Relaxed structures: HfPtSe4

Biaxial strain was applied to HfPtSe4 in the (0001) plane. Positive strain is tensile. The atoms and the rest of the lattice relaxed, so that the only stress is the imposed one.

HfPtSe4 (P-3m1), -0.75% biaxial strain in the (0001) plane, relaxed in rev-vdW-DF2 (VASP):
{"group": "P-3m1", "cell": {"a": 3.708, "c": 11.599}, "sites": [["Hf", "1a", 0, 0, 0], ["Pt", "1b", 0, 0, 0.5], ["Se", "2d", "1/3", "2/3", 0.1377], ["Se", "2d", "1/3", "2/3", 0.6147]]}

HfPtSe4 (P-3m1), -1.5% biaxial strain in the (0001) plane, relaxed in rev-vdW-DF2 (VASP):
{"group": "P-3m1", "cell": {"a": 3.68, "c": 11.681}, "sites": [["Hf", "1a", 0, 0, 0], ["Pt", "1b", 0, 0, 0.5], ["Se", "2d", "1/3", "2/3", 0.1378], ["Se", "2d", "1/3", "2/3", 0.6153]]}

HfPtSe4 (P-3m1), -2.25% biaxial strain in the (0001) plane, relaxed in rev-vdW-DF2 (VASP):
{"group": "P-3m1", "cell": {"a": 3.652, "c": 11.764}, "sites": [["Hf", "1a", 0, 0, 0], ["Pt", "1b", 0, 0, 0.5], ["Se", "2d", "1/3", "2/3", 0.1378], ["Se", "2d", "1/3", "2/3", 0.6159]]}

HfPtSe4 (P-3m1), -2.25% biaxial strain in the (0001) plane, other dimensions held, relaxed in rev-vdW-DF2 (VASP):
{"group": "P-3m1", "cell": {"a": 3.652, "c": 11.527}, "sites": [["Hf", "1a", 0, 0, 0], ["Pt", "1b", 0, 0, 0.5], ["Se", "2d", "1/3", "2/3", 0.1404], ["Se", "2d", "1/3", "2/3", 0.6179]]}
